Relaxed structures: In2Te3

In In2Te3, every In atom was replaced by Al, Sb or Bi. Each began in the structure of In2Te3, and the atoms and the lattice relaxed within its symmetry.

In2Te3 (I41md), relaxed in MS-B86bl (VASP):
{"group": "I4_1md", "cell": {"a": 8.268, "c": 12.969}, "sites": [["In", "8b", 0, 0.2334, 0.75], ["Te", "4a", 0, 0, 0.3724], ["Te", "8b", 0, 0.2461, 0.968]]}

In2Te3 (I41md), relaxed in B3PW91 (VASP):
{"group": "I4_1md", "cell": {"a": 8.195, "c": 12.896}, "sites": [["In", "8b", 0, 0.2334, 0.7502], ["Te", "4a", 0, 0, 0.3713], ["Te", "8b", 0, 0.2437, 0.9684]]}

Al2Te3 (I41md), relaxed in MS-B86bl (VASP):
{"group": "I4_1md", "cell": {"a": 7.839, "c": 12.156}, "sites": [["Al", "8b", 0, 0.2294, 0.7489], ["Te", "4a", 0, 0, 0.3757], ["Te", "8b", 0, 0.2485, 0.9675]]}

Sb2Te3 (I41md), unstable to distortion according to a learned potential, relaxed in LDA (CP2K):
{"group": "I4_1md", "cell": {"a": 7.228, "c": 12.677}, "sites": [["Sb", "8b", 0, 0.2866, 0.757], ["Te", "4a", 0, 0, 0.2952], ["Te", "8b", 0, 0.2255, 0.9996]]}

Bi2Te3 (I41md), unstable to distortion according to a learned potential, relaxed in LDA (CP2K):
{"group": "I4_1md", "cell": {"a": 7.403, "c": 12.8}, "sites": [["Bi", "8b", 0, 0.2813, 0.7569], ["Te", "4a", 0, 0, 0.2938], ["Te", "8b", 0, 0.2202, 0.0004]]}

Sb2Te3 (I41md), held on the lattice of In2Te3, relaxed in MS-B86bl (VASP) (doubtful: this method may have relaxed the cell to another structure than the given one):
{"group": "I4_1md", "cell": {"a": 8.269, "c": 12.971}, "sites": [["Sb", "8b", 0, 0.2345, 0.7473], ["Te", "4a", 0, 0, 0.3493], ["Te", "8b", 0, 0.2258, 0.9823]]}

Sb2Te3 (I41md), held on the lattice of In2Te3, relaxed in LDA (CP2K):
{"group": "I4_1md", "cell": {"a": 7.978, "c": 12.323}, "sites": [["Sb", "8b", 0, 0.2645, 0.7505], ["Te", "4a", 0, 0, 0.3019], ["Te", "8b", 0, 0.2431, 0.0028]]}
